Magnetic moments of Pr3Co5Ga (Imma)

The starting structure is that of Ce3Pt5Si (Imma), with Ce replaced by Pr, Pt replaced by Co, and Si replaced by Ga.

VASP relaxed the atoms and the lattice in PBE, with PBE PAW potentials (Co, Ga_d, Pr_3), a 520 eV cutoff, Gaussian smearing of 0.1 eV and 5×5×5 k-points along the computed cell's own vectors. The spins are collinear and spin–orbit coupling is left out, so no moment has an orbital part. An atom's moment is the part within a sphere round it, so the atoms' moments needn't add up to the cell's. In a test, such moments on V to Ni lay typically 0.2 to 0.4 μB from measured ordered moments. In a test, a search of spin orders like the one below ended with antiparallel spins for three in four known antiferromagnets, and with parallel ones for seven in eight ferromagnets.

Computing times, on virtual CPUs of a shared Intel Xeon server
Method | k-points | Work | Runs | Total CPU time
PBE (VASP) | 5×5×5 | 1 cell of 18 atoms, relaxed | 4 | 8.1 h
A total includes any relaxation, mostly from another method's geometry, and further runs for band edges, spin states, other properties or references, whose cells and meshes can differ.

The 4f electrons of Pr are frozen in the core, as in Pr³⁺, so no computed moment includes theirs. By Hund's rules the free ion has 3.2 μB, from spin and orbit together, and a crystal's field can lower that. The PBE formation energy is against the pure elements, each relaxed by the same method, and has no fitted corrections. In a test on known compounds, such values lay typically 0.05 eV per atom from measured enthalpies, and over 0.18 in one case of ten. It doesn't show whether the crystal is stable against other compounds.

Net spin moment of the 18-atom cell, without the 4f electrons of Pr: PBE gives 10.71 μB
Formation energy: PBE gives 0.009 eV/atom
Volume: PBE gives 18.70 Å³ per atom

In PBE the state given has parallel spins, and no gap or one of under 0.1 eV. Its spins started with sizes of 2.5 μB on Co. The crystal was first relaxed from a start with parallel spins, and two other patterns of signs were then tried at that geometry. The first state is the one given. The nearest other had antiparallel spins that don't cancel, with a net moment of 9.29 μB for this cell, and lay 8 meV per atom of Co above it. So small a difference leaves the true order open. The relaxation kept the symmetry of the atoms and their starting spins. Any distortions of under 0.02 Å were then averaged out.

The crystal is orthorhombic (Imma). Its 18-atom cell in fractional coordinates:
a, b, c = 8.41, 8.41, 8.41 Å; α, β, γ = 132.88°, 72.95°, 127.79°
Co 0.9889 0.7198 0.9197
Co 0.0111 0.2802 0.0803
Co 0.3 0.7198 0.2309
Co 0.7 0.9309 0.4197
Co 0.0111 0.9309 0.7309
Co 0.3 0.0691 0.5803
Co 0.7 0.2802 0.7691
Co 0.9889 0.0691 0.2691
Co 0.5 0 0
Co 0.5 0.5 0.5
Ga 0.2672 0.0172 0.25
Ga 0.7328 0.9828 0.75
Pr 0.2787 0.7102 0.5685
Pr 0.8625 0.6125 0.25
Pr 0.7213 0.2898 0.4315
Pr 0.1375 0.3875 0.75
Pr 0.6417 0.7102 0.9315
Pr 0.3583 0.2898 0.0685

Spin moments in μB, without the 4f electrons of Pr, in the same order of atoms:
PBE: 1.36 1.36 1.36 1.36 1.36 1.36 1.36 1.36 0.94 0.94 −0.04 −0.04 −0.14 −0.16 −0.14 −0.16 −0.14 −0.14